Relaxed structures: InSe

The amount of Ir in InSe was varied, by putting it in place of one Se atom (site 1 of 2) in cells of 28, 16 and 8 atoms. In each cell the atoms and the lattice relaxed.

Ir substituting for Se (site 1 of 2) in InSe (R3m), 7.14% Ir, relaxed in r2SCAN+D3(BJ) (our DFT code):
{"group": "R3", "cell": {"a": 10.733, "c": 23.483}, "sites": [["In", "3a", 0, 0, 0.0308], ["In", "3a", 0, 0, 0.1467], ["In", "9b", 0.0441, 0.2053, 0.8279], ["In", "9b", 0.05, 0.2328, 0.705], ["In", "9b", 0.1408, 0.7172, 0.1399], ["In", "9b", 0.1416, 0.7223, 0.0219], ["Ir", "3a", 0, 0, 0.8988], ["Se", "3a", 0, 0, 0.6455], ["Se", "9b", 0.0478, 0.2336, 0.523], ["Se", "9b", 0.0553, 0.251, 0.3122], ["Se", "9b", 0.1405, 0.7079, 0.8626], ["Se", "9b", 0.157, 0.7224, 0.6386]]}

Ir substituting for Se (site 1 of 2) in InSe (R3m), 7.14% Ir, relaxed in rVV10 (our DFT code):
{"group": "R3", "cell": {"a": 10.974, "c": 23.744}, "sites": [["In", "3a", 0, 0, 0.1734], ["In", "3a", 0, 0, 0.29], ["In", "9b", 0.0431, 0.2068, 0.972], ["In", "9b", 0.0487, 0.2335, 0.8479], ["In", "9b", 0.1416, 0.717, 0.2829], ["In", "9b", 0.1431, 0.7229, 0.1638], ["Ir", "3a", 0, 0, 0.042], ["Se", "3a", 0, 0, 0.7882], ["Se", "9b", 0.0473, 0.2319, 0.6677], ["Se", "9b", 0.056, 0.251, 0.4531], ["Se", "9b", 0.1399, 0.7072, 0.006], ["Se", "9b", 0.1567, 0.7219, 0.7804]]}

Ir substituting for Se (site 1 of 2) in InSe (R3m), 7.14% Ir, relaxed in HSE06+D3(BJ) (VASP):
{"group": "R3", "cell": {"a": 10.601, "c": 23.008}, "sites": [["In", "3a", 0, 0, 0.7087], ["In", "3a", 0, 0, 0.826], ["In", "9b", 0.05, 0.808, 0.3835], ["In", "9b", 0.0557, 0.8089, 0.5028], ["In", "9b", 0.1493, 0.4337, 0.8195], ["In", "9b", 0.1715, 0.4621, 0.6957], ["Ir", "3a", 0, 0, 0.955], ["Se", "3a", 0, 0, 0.2134], ["Se", "9b", 0.0422, 0.8066, 0.6599], ["Se", "9b", 0.0566, 0.8237, 0.8868], ["Se", "9b", 0.1374, 0.4153, 0.2142], ["Se", "9b", 0.1477, 0.4336, 0.9984]]}

Ir substituting for Se (site 1 of 2) in InSe (R3m), 7.14% Ir, relaxed in LDA (SIESTA):
{"group": "R3", "cell": {"a": 10.669, "c": 23.005}, "sites": [["In", "3a", 0, 0, 0.0297], ["In", "3a", 0, 0, 0.1464], ["In", "9b", 0.0427, 0.2047, 0.8291], ["In", "9b", 0.0492, 0.2333, 0.7057], ["In", "9b", 0.1408, 0.7171, 0.1399], ["In", "9b", 0.1425, 0.7235, 0.021], ["Ir", "3a", 0, 0, 0.9021], ["Se", "3a", 0, 0, 0.6438], ["Se", "9b", 0.0473, 0.232, 0.5261], ["Se", "9b", 0.0567, 0.2526, 0.3092], ["Se", "9b", 0.1409, 0.7084, 0.8645], ["Se", "9b", 0.1559, 0.7246, 0.6355]]}

Ir substituting for Se (site 1 of 2) in InSe (R3m), 12.5% Ir, relaxed in r2SCAN+D3(BJ) (our DFT code):
{"group": "R3m", "cell": {"a": 8.166, "c": 22.555}, "sites": [["In", "3a", 0, 0, 0.3856], ["In", "3a", 0, 0, 0.5064], ["In", "9b", 0.1715, 0.3429, 0.7198], ["In", "9b", 0.1917, 0.3834, 0.8463], ["Ir", "3a", 0, 0, 0.2541], ["Se", "3a", 0, 0, 0.994], ["Se", "9b", 0.0067, 0.5033, 0.9951], ["Se", "9b", 0.1693, 0.3386, 0.5473]]}

Ir substituting for Se (site 1 of 2) in InSe (R3m), 12.5% Ir, relaxed in rVV10 (our DFT code):
{"group": "R3m", "cell": {"a": 8.35, "c": 22.925}, "sites": [["In", "3a", 0, 0, 0.3862], ["In", "3a", 0, 0, 0.5074], ["In", "9b", 0.171, 0.3419, 0.7192], ["In", "9b", 0.1907, 0.3814, 0.8465], ["Ir", "3a", 0, 0, 0.2533], ["Se", "3a", 0, 0, 0.9934], ["Se", "9b", 0.0093, 0.5046, 0.9939], ["Se", "9b", 0.1692, 0.3385, 0.5488]]}

Ir substituting for Se (site 1 of 2) in InSe (R3m), 12.5% Ir, relaxed in LDA (GPAW):
{"group": "R3m", "cell": {"a": 8.014, "c": 22.077}, "sites": [["In", "3a", 0, 0, 0.3864], ["In", "3a", 0, 0, 0.5073], ["In", "9b", 0.1711, 0.3422, 0.7194], ["In", "9b", 0.1924, 0.3848, 0.8461], ["Ir", "3a", 0, 0, 0.257], ["Se", "3a", 0, 0, 0.9919], ["Se", "9b", 0.0073, 0.5037, 0.9921], ["Se", "9b", 0.1699, 0.3398, 0.5501]]}

Ir substituting for Se (site 1 of 2) in InSe (R3m), 12.5% Ir, relaxed in HSE06+D3(BJ) (VASP):
{"group": "R3m", "cell": {"a": 8.052, "c": 22.217}, "sites": [["In", "3a", 0, 0, 0.3875], ["In", "3a", 0, 0, 0.5093], ["In", "9b", 0.171, 0.3421, 0.7187], ["In", "9b", 0.1924, 0.3848, 0.8456], ["Ir", "3a", 0, 0, 0.2564], ["Se", "3a", 0, 0, 0.9924], ["Se", "9b", 0.0082, 0.5041, 0.9936], ["Se", "9b", 0.1709, 0.3419, 0.5487]]}

Ir substituting for Se (site 1 of 2) in InSe (R3m), 25% Ir, relaxed in r2SCAN+D3(BJ) (our DFT code):
8
Lattice="-2.0045 3.4719 0 -4.009 0 0 2.0045 -1.1573 15.3616" pbc="T T T"
In 0 0 0.517
Ir -2.005 1.157 2.082
Se -4.009 2.315 2.935
In -2.005 1.157 4.751
In -2.005 1.157 7.532
Se -4.009 2.315 8.772
Se 0 0 11.78
In -4.009 2.315 13.08

Ir substituting for Se (site 1 of 2) in InSe (R3m), 25% Ir, relaxed in rVV10 (our DFT code):
8
Lattice="-2.0606 3.5691 0 -4.1213 0 0 2.0606 -1.1897 15.4843" pbc="T T T"
In 0 0 0.492
Ir -2.061 1.19 2.054
Se -4.121 2.379 2.925
In -2.061 1.19 4.817
In -2.061 1.19 7.706
Se -4.121 2.379 8.961
Se 0 0 11.795
In -4.121 2.379 13.111

Ir substituting for Se (site 1 of 2) in InSe (R3m), 25% Ir, relaxed in HSE06+D3(BJ) (VASP):
8
Lattice="-1.9793 3.4283 0 -3.9586 0 0 1.9793 -1.1428 15.0699" pbc="T T T"
In 0 0 0.475
Ir -1.979 1.143 2.05
Se -3.959 2.286 2.876
In -1.979 1.143 4.692
In -1.979 1.143 7.441
Se -3.959 2.286 8.68
Se 0 0 11.473
In -3.959 2.286 12.784

Ir substituting for Se (site 1 of 2) in InSe (R3m), 25% Ir, relaxed in LDA (SIESTA):
8
Lattice="-1.9991 3.4625 0 -3.9982 0 0 1.9991 -1.1542 15.0527" pbc="T T T"
In 0 0 0.465
Ir -1.999 1.154 1.996
Se -3.998 2.308 2.892
In -1.999 1.154 4.696
In -1.999 1.154 7.46
Se -3.998 2.308 8.72
Se 0 0 11.431
In -3.998 2.308 12.754
